Relaxed structures: MnBi2Te4

A second layer was laid on a sheet of MnBi2Te4, in different stackings. The atoms and the in-plane lattice relaxed, and the threefold axis kept the layers from sliding.

A sheet of MnBi2Te4, two layers, turned 180°, Te over Te, spin-polarized, relaxed in PBE+D3(BJ) (GPAW):
14
Lattice="4.2499 0 0 -2.1249 3.6805 0 0 0 38.4068" pbc="T T F"
Te 0 0 6.479
Bi 0 2.454 8.249
Te 2.125 1.227 10.402
Mn 0 0 11.901
Te 0 2.454 13.4
Bi 2.125 1.227 15.546
Te 0 0 17.319
Te 0 0 21.088
Bi 2.125 1.227 22.861
Te 0 2.454 25.007
Mn 0 0 26.506
Te 2.125 1.227 28.005
Bi 0 2.454 30.158
Te 0 0 31.928
